Relaxed structures: Zn4SSeTe2

In Zn4SSeTe2, every Zn atom was replaced by Mg or Hg. Each began in the structure of Zn4SSeTe2, and the atoms and the lattice relaxed within its symmetry.

Zn4SSeTe2 (Amm2), relaxed in r2SCAN (our DFT code):
{"group": "Amm2", "cell": {"a": 4.129, "b": 8.256, "c": 11.599}, "sites": [["S", "2b", 0.5, 0, 0.374], ["Se", "2b", 0.5, 0, 0.8763], ["Te", "4d", 0, 0.2497, 0.1249], ["Zn", "2a", 0, 0, 0.2647], ["Zn", "2a", 0, 0, 0.7599], ["Zn", "4e", 0.5, 0.2412, 0.4876]]}

Zn4SSeTe2 (Amm2), relaxed in LDA (VASP):
{"group": "Amm2", "cell": {"a": 4.059, "b": 8.116, "c": 11.406}, "sites": [["S", "2b", 0.5, 0, 0.3733], ["Se", "2b", 0.5, 0, 0.8771], ["Te", "4d", 0, 0.2499, 0.6249], ["Zn", "2a", 0, 0, 0.2645], ["Zn", "2a", 0, 0, 0.7606], ["Zn", "4e", 0.5, 0.2402, 0.4874]]}

Zn4SSeTe2 (Amm2), relaxed in OFR2 (VASP):
{"group": "Amm2", "cell": {"a": 4.101, "b": 8.199, "c": 11.513}, "sites": [["S", "2b", 0.5, 0, 0.3741], ["Se", "2b", 0.5, 0, 0.8762], ["Te", "4d", 0, 0.2494, 0.1249], ["Zn", "2a", 0, 0, 0.265], ["Zn", "2a", 0, 0, 0.7595], ["Zn", "4e", 0.5, 0.2414, 0.4877]]}

Zn4SSeTe2 (Amm2), relaxed in r2SCAN+SOC (our DFT code):
{"group": "Amm2", "cell": {"a": 4.128, "b": 8.256, "c": 11.601}, "sites": [["S", "2b", 0.5, 0, 0.3741], ["Se", "2b", 0.5, 0, 0.8762], ["Te", "4d", 0, 0.2496, 0.1249], ["Zn", "2a", 0, 0, 0.2649], ["Zn", "2a", 0, 0, 0.7598], ["Zn", "4e", 0.5, 0.2413, 0.4875]]}

Zn4SSeTe2 (Amm2), relaxed in HSE06 (our DFT code):
{"group": "Amm2", "cell": {"a": 4.148, "b": 8.298, "c": 11.681}, "sites": [["S", "2b", 0.5, 0, 0.3741], ["Se", "2b", 0.5, 0, 0.8762], ["Te", "4d", 0, 0.2496, 0.1249], ["Zn", "2a", 0, 0, 0.2647], ["Zn", "2a", 0, 0, 0.7597], ["Zn", "4e", 0.5, 0.2414, 0.4877]]}

Zn4SSeTe2 (Amm2), relaxed in r2SCAN50 (VASP):
{"group": "Amm2", "cell": {"a": 4.12, "b": 8.234, "c": 11.545}, "sites": [["S", "2b", 0.5, 0, 0.3737], ["Se", "2b", 0.5, 0, 0.8764], ["Te", "4d", 0, 0.2499, 0.1248], ["Zn", "2a", 0, 0, 0.2644], ["Zn", "2a", 0, 0, 0.7605], ["Zn", "4e", 0.5, 0.2414, 0.4877]]}

Mg4SSeTe2 (Amm2), relaxed in r2SCAN (our DFT code):
{"group": "Amm2", "cell": {"a": 4.346, "b": 8.695, "c": 12.194}, "sites": [["Mg", "2a", 0, 0, 0.2674], ["Mg", "2a", 0, 0, 0.7612], ["Mg", "4e", 0.5, 0.2418, 0.4856], ["S", "2b", 0.5, 0, 0.374], ["Se", "2b", 0.5, 0, 0.8763], ["Te", "4d", 0, 0.2486, 0.1249]]}

Mg4SSeTe2 (Amm2), relaxed in PBEsol (our DFT code):
{"group": "Amm2", "cell": {"a": 4.334, "b": 8.673, "c": 12.138}, "sites": [["Mg", "2a", 0, 0, 0.2677], ["Mg", "2a", 0, 0, 0.7612], ["Mg", "4e", 0.5, 0.2414, 0.4854], ["S", "2b", 0.5, 0, 0.3737], ["Se", "2b", 0.5, 0, 0.8767], ["Te", "4d", 0, 0.2483, 0.1249]]}

Mg4SSeTe2 (Amm2), relaxed in LDA (VASP):
{"group": "Amm2", "cell": {"a": 4.297, "b": 8.598, "c": 12.015}, "sites": [["Mg", "2a", 0, 0, 0.2678], ["Mg", "2a", 0, 0, 0.7615], ["Mg", "4e", 0.5, 0.2414, 0.4853], ["S", "2b", 0.5, 0, 0.3736], ["Se", "2b", 0.5, 0, 0.8768], ["Te", "4d", 0, 0.2483, 0.1249]]}

Mg4SSeTe2 (Amm2), relaxed in r2SCAN+SOC (our DFT code):
{"group": "Amm2", "cell": {"a": 4.345, "b": 8.695, "c": 12.195}, "sites": [["Mg", "2a", 0, 0, 0.2674], ["Mg", "2a", 0, 0, 0.7612], ["Mg", "4e", 0.5, 0.2418, 0.4856], ["S", "2b", 0.5, 0, 0.374], ["Se", "2b", 0.5, 0, 0.8764], ["Te", "4d", 0, 0.2486, 0.1249]]}

Mg4SSeTe2 (Amm2), relaxed in HSE06 (our DFT code):
{"group": "Amm2", "cell": {"a": 4.343, "b": 8.693, "c": 12.204}, "sites": [["Mg", "2a", 0, 0, 0.2673], ["Mg", "2a", 0, 0, 0.761], ["Mg", "4e", 0.5, 0.2416, 0.4857], ["S", "2b", 0.5, 0, 0.374], ["Se", "2b", 0.5, 0, 0.8764], ["Te", "4d", 0, 0.2486, 0.1249]]}

Mg4SSeTe2 (Amm2), relaxed in r2SCAN50 (VASP):
{"group": "Amm2", "cell": {"a": 4.313, "b": 8.625, "c": 12.042}, "sites": [["Mg", "2a", 0, 0, 0.2671], ["Mg", "2a", 0, 0, 0.7617], ["Mg", "4e", 0.5, 0.2417, 0.4855], ["S", "2b", 0.5, 0, 0.3737], ["Se", "2b", 0.5, 0, 0.8766], ["Te", "4d", 0, 0.2489, 0.1249]]}

Hg4SSeTe2 (Amm2), relaxed in r2SCAN (our DFT code):
{"group": "Amm2", "cell": {"a": 4.477, "b": 8.964, "c": 12.568}, "sites": [["Hg", "2a", 0, 0, 0.2597], ["Hg", "2a", 0, 0, 0.7613], ["Hg", "4e", 0.5, 0.2385, 0.489], ["S", "2b", 0.5, 0, 0.3718], ["Se", "2b", 0.5, 0, 0.879], ["Te", "4d", 0, 0.2485, 0.625]]}

Hg4SSeTe2 (Amm2), relaxed in PBEsol (our DFT code):
{"group": "Amm2", "cell": {"a": 4.432, "b": 8.874, "c": 12.476}, "sites": [["Hg", "2a", 0, 0, 0.2616], ["Hg", "2a", 0, 0, 0.7597], ["Hg", "4e", 0.5, 0.2398, 0.489], ["S", "2b", 0.5, 0, 0.3728], ["Se", "2b", 0.5, 0, 0.8779], ["Te", "4d", 0, 0.2497, 0.625]]}

Hg4SSeTe2 (Amm2), relaxed in LDA (VASP):
{"group": "Amm2", "cell": {"a": 4.399, "b": 8.805, "c": 12.368}, "sites": [["Hg", "2a", 0, 0, 0.262], ["Hg", "2a", 0, 0, 0.7593], ["Hg", "4e", 0.5, 0.2403, 0.4891], ["S", "2b", 0.5, 0, 0.3729], ["Se", "2b", 0.5, 0, 0.8777], ["Te", "4d", 0, 0.2499, 0.125]]}

Hg4SSeTe2 (Amm2), relaxed in OFR2 (VASP):
{"group": "Amm2", "cell": {"a": 4.45, "b": 8.909, "c": 12.498}, "sites": [["Hg", "2a", 0, 0, 0.2603], ["Hg", "2a", 0, 0, 0.7603], ["Hg", "4e", 0.5, 0.2395, 0.4893], ["S", "2b", 0.5, 0, 0.3722], ["Se", "2b", 0.5, 0, 0.8785], ["Te", "4d", 0, 0.2491, 0.625]]}

Hg4SSeTe2 (Amm2), relaxed in r2SCAN+SOC (our DFT code):
{"group": "Amm2", "cell": {"a": 4.459, "b": 8.926, "c": 12.535}, "sites": [["Hg", "2a", 0, 0, 0.2606], ["Hg", "2a", 0, 0, 0.7606], ["Hg", "4e", 0.5, 0.2391, 0.489], ["S", "2b", 0.5, 0, 0.3723], ["Se", "2b", 0.5, 0, 0.8784], ["Te", "4d", 0, 0.249, 0.625]]}

Hg4SSeTe2 (Amm2), relaxed in HSE06 (our DFT code):
{"group": "Amm2", "cell": {"a": 4.458, "b": 8.952, "c": 12.598}, "sites": [["Hg", "2a", 0, 0, 0.2608], ["Hg", "2a", 0, 0, 0.7592], ["Hg", "4e", 0.5, 0.2405, 0.4893], ["S", "2b", 0.5, 0, 0.3733], ["Se", "2b", 0.5, 0, 0.8777], ["Te", "4d", 0, 0.2496, 0.6252]]}

Hg4SSeTe2 (Amm2), relaxed in r2SCAN50 (VASP):
{"group": "Amm2", "cell": {"a": 4.41, "b": 8.911, "c": 12.336}, "sites": [["Hg", "2a", 0, 0, 0.2607], ["Hg", "2a", 0, 0, 0.7594], ["Hg", "4e", 0.5, 0.2406, 0.4891], ["S", "2b", 0.5, 0, 0.3733], ["Se", "2b", 0.5, 0, 0.8778], ["Te", "4d", 0, 0.2496, 0.6253]]}
